Relaxed structures: Nb2Ru7Al5

One point defect at a time was put into Nb2Ru7Al5: Nb-on-Al antisite (next to 6 Al and 8 Ru); Ru vacancy (site 1 of 4). The perfect cell has 28 atoms. Its lattice was held, and the atoms relaxed.

Nb2Ru7Al5 (P2/m), relaxed in r2SCAN (VASP):
{"group": "P2/m", "cell": {"a": 6.787, "b": 3.077, "c": 9.515, "beta": 98.1}, "sites": [["Al", "1a", 0, 0, 0], ["Al", "2m", 0.1431, 0, 0.7207], ["Al", "2m", 0.4316, 0, 0.1356], ["Nb", "2m", 0.2803, 0, 0.4202], ["Ru", "1f", 0, 0.5, 0.5], ["Ru", "2n", 0.144, 0.5, 0.2101], ["Ru", "2n", 0.2834, 0.5, 0.9283], ["Ru", "2n", 0.4251, 0.5, 0.6445]]}

Nb2Ru7Al5 (P2/m), relaxed in PBEsol (Quantum ESPRESSO):
{"group": "P2/m", "cell": {"a": 6.758, "b": 3.065, "c": 9.476, "beta": 98.13}, "sites": [["Al", "1a", 0, 0, 0], ["Al", "2m", 0.1427, 0, 0.7198], ["Al", "2m", 0.4317, 0, 0.1361], ["Nb", "2m", 0.2805, 0, 0.4202], ["Ru", "1f", 0, 0.5, 0.5], ["Ru", "2n", 0.1443, 0.5, 0.2103], ["Ru", "2n", 0.2832, 0.5, 0.9281], ["Ru", "2n", 0.425, 0.5, 0.6439]]}

A neutral Nb-on-Al antisite (next to 6 Al and 8 Ru) in Nb2Ru7Al5 (P2/m), 28-atom cell, relaxed in r2SCAN (VASP):
{"group": "C2/m", "cell": {"a": 19.029, "b": 6.154, "c": 6.787, "beta": 98.1}, "sites": [["Al", "2b", 0, 0.5, 0], ["Al", "4i", 0.0678, 0, 0.4305], ["Al", "4i", 0.0687, 0.5, 0.4275], ["Al", "4i", 0.1401, 0, 0.8553], ["Al", "4i", 0.1405, 0.5, 0.8571], ["Nb", "2a", 0, 0, 0], ["Nb", "4i", 0.2109, 0, 0.2796], ["Nb", "4i", 0.2128, 0.5, 0.282], ["Ru", "4e", 0.25, 0.25, 0], ["Ru", "8j", 0.0364, 0.2528, 0.7137], ["Ru", "8j", 0.1066, 0.253, 0.1449], ["Ru", "8j", 0.1777, 0.2505, 0.5731]]}

A neutral Nb-on-Al antisite (next to 6 Al and 8 Ru) in Nb2Ru7Al5 (P2/m), 28-atom cell, relaxed in PBEsol (Quantum ESPRESSO):
{"group": "C2/m", "cell": {"a": 18.952, "b": 6.13, "c": 6.758, "beta": 98.13}, "sites": [["Al", "2b", 0, 0.5, 0], ["Al", "4i", 0.068, 0, 0.4301], ["Al", "4i", 0.0689, 0.5, 0.428], ["Al", "4i", 0.1403, 0, 0.8558], ["Al", "4i", 0.1409, 0.5, 0.8573], ["Nb", "2a", 0, 0, 0], ["Nb", "4i", 0.2109, 0, 0.2797], ["Nb", "4i", 0.2128, 0.5, 0.2824], ["Ru", "4e", 0.25, 0.25, 0], ["Ru", "8j", 0.0364, 0.2528, 0.714], ["Ru", "8j", 0.1067, 0.2531, 0.1451], ["Ru", "8j", 0.1779, 0.2504, 0.5732]]}

A neutral Ru vacancy (site 1 of 4) in Nb2Ru7Al5 (P2/m), 28-atom cell, relaxed in r2SCAN (VASP):
27
Lattice="0 -6.1541 0 6.7871 0 0.0058 -1.3491 3.077 9.4184" pbc="T T T"
Al 0 -6.133 0.006
Al 0 -3.098 0.006
Ru 4.758 -4.616 0.677
Ru 4.824 -1.539 0.698
Al 2.795 -3.051 1.282
Al 2.795 -0.026 1.282
Ru 0.704 -1.539 2.004
Al 5.424 -3.085 2.65
Al 5.424 0.008 2.65
Ru 3.386 -4.616 3.345
Ru 3.41 -1.539 3.355
Nb 1.314 -3.095 3.92
Nb 1.314 0.018 3.92
Ru -0.644 -4.616 4.694
Ru 6.107 -1.539 4.716
Nb 4.097 -3.076 5.463
Nb 4.097 -0.001 5.463
Ru 1.998 -1.539 6.027
Ru 2.015 1.539 6.066
Al -0.006 -3.08 6.799
Al -0.006 0.003 6.799
Ru 4.733 -1.539 7.443
Ru 4.747 1.539 7.437
Al 2.693 -3.1 8.147
Al 2.693 0.023 8.147
Ru 0.667 -1.539 8.753
Ru 0.654 1.539 8.78

A neutral Ru vacancy (site 1 of 4) in Nb2Ru7Al5 (P2/m), 28-atom cell, relaxed in PBEsol (Quantum ESPRESSO):
27
Lattice="0 -6.1304 0 6.7579 0 0.0041 -1.3456 3.0652 9.3802" pbc="T T T"
Al 0.004 -6.095 0.024
Al 0.004 -3.101 0.024
Ru 4.721 -4.598 0.67
Ru 4.802 -1.533 0.7
Al 2.763 -3.051 1.28
Al 2.763 -0.014 1.28
Ru 0.699 -1.533 1.997
Al 5.412 -3.085 2.641
Al 5.412 0.02 2.641
Ru 3.378 -4.598 3.339
Ru 3.398 -1.533 3.34
Nb 1.315 -3.082 3.905
Nb 1.315 0.017 3.905
Ru -0.637 -4.598 4.679
Ru 6.081 -1.533 4.691
Nb 4.081 -3.064 5.443
Nb 4.081 -0.001 5.443
Ru 1.99 -1.533 5.99
Ru 2.007 1.533 6.035
Al -0.009 -3.069 6.761
Al -0.009 0.004 6.761
Ru 4.707 -1.533 7.411
Ru 4.726 1.533 7.41
Al 2.678 -3.091 8.108
Al 2.678 0.026 8.108
Ru 0.663 -1.533 8.698
Ru 0.643 1.533 8.742
